Relaxed structures: ScBAs2

In ScBAs2, every As atom was replaced by P or Sb. Each began in the structure of ScBAs2, and the atoms and the lattice relaxed within its symmetry.

ScBP2 (Amm2), held on the lattice of ScBAs2, relaxed in PBEsol (VASP):
{"group": "Amm2", "cell": {"a": 17.749, "b": 5.595, "c": 5.591}, "sites": [["B", "2a", 0, 0, 0.4867], ["B", "2b", 0.5, 0, 0.5408], ["B", "4c", 0.0964, 0, 0.9965], ["P", "2a", 0, 0, 0.8255], ["P", "2b", 0.5, 0, 0.8845], ["P", "4c", 0.0948, 0, 0.3343], ["P", "4c", 0.2065, 0, 0.9028], ["P", "4c", 0.3919, 0, 0.4088], ["Sc", "4c", 0.2389, 0, 0.4137], ["Sc", "4c", 0.3593, 0, 0.9084]]}
